Computed properties of Cs5AuO2S (P4/mmm)

Cs5AuO2S was built from Cs5AuO2Te (P4/mmm) by replacing Te by S.

How was it computed?
VASP relaxed the cell in HSE06, with PBE PAW potentials (O, S, Cs_sv, Au), a 520 eV cutoff, Gaussian smearing of 0.02 eV, 25% exact exchange screened at 0.2 1/Å, and energies, forces and stresses corrected to twice the k-points along each axis by r2SCAN's change. That geometry also served for the hybrid B1WC (VASP). A copy was also relaxed with r2SCAN (VASP).

Computing times, on virtual CPUs of a shared Intel Xeon server
Method | k-points | One run
HSE06 (VASP) | 2×2×2 | 6 min on 2 CPUs
r2SCAN (VASP) | 4×4×3 | 4.8 min on 1 CPU
B1WC (VASP) | 2×2×2 | 1.8 min on 4 CPUs
One run is the wall time to compute the 9-atom cell from scratch, at fixed geometry with those k-points, plus any analysis of its bands, orbitals and charges, which differs between methods. Semilocal runs correct the energies, forces and stresses of HSE06 (VASP) for a coarse k-mesh, and a single run's time leaves them out.

A machine-learned potential finds that this structure, once disturbed, distorts and gains at least 11 meV per atom. The formation energy's elemental references include the S8 molecule. Optical values are for the mean permittivity over polarisations, from direct transitions, broadened by 0.1 eV or more, and lack excitons, local fields and phonons. They have a k-mesh of their own, which can leave them a few per cent off. For B1WC they come from the transitions of r2SCAN, all moved by the difference between the direct gaps, which can jump by a few tenths of an eV where that gap changes its k-point or its bands. The onset of absorption is not the band gap. In tests on known crystals, it was typically 23% too low in PBEsol and 8% too low in r2SCAN. B1WC is a global hybrid on the Wu-Cohen GGA, made for ferroelectric oxides. The HSE06 k-mesh is coarse, which can put its gap about 0.1 eV off.

Where are the atoms?
The crystal is tetragonal (P4/mmm). Its primitive cell in POSCAR format:
Cs5AuO2S
1.0
0 5.8676 0
0 0 5.8676
9.6966 0 0
O S Cs Au
2 1 5 1
Direct
0 0 0.2937
0 0 0.7063
0.5 0.5 0
0 0 0
0 0.5 0.252
0 0.5 0.748
0.5 0 0.252
0.5 0 0.748
0 0 0.5

What does the calculation predict?
Band gap (eV): HSE06 gives 2.31, r2SCAN gives 1.44, B1WC gives 2.53
Formation energy (eV/atom): HSE06 gives −0.995, r2SCAN gives −1.157
Volume per atom (Å³): HSE06 gives 37.09, r2SCAN gives 37.00
Onset of strong absorption (10 per μm), in eV: B1WC gives 3.71

In HSE06 the gap is indirect; the valence edge is mainly O p and Au d. PBEsol in the program VASP disagrees on the onset of strong absorption (10 per μm), giving 2.58 eV.

What is known of its stability?
At 0 K, PBEsol in the program VASP finds a vibration that is very soft or unstable, though PBEsol in the program GPAW finds no imaginary vibration at the zone centre.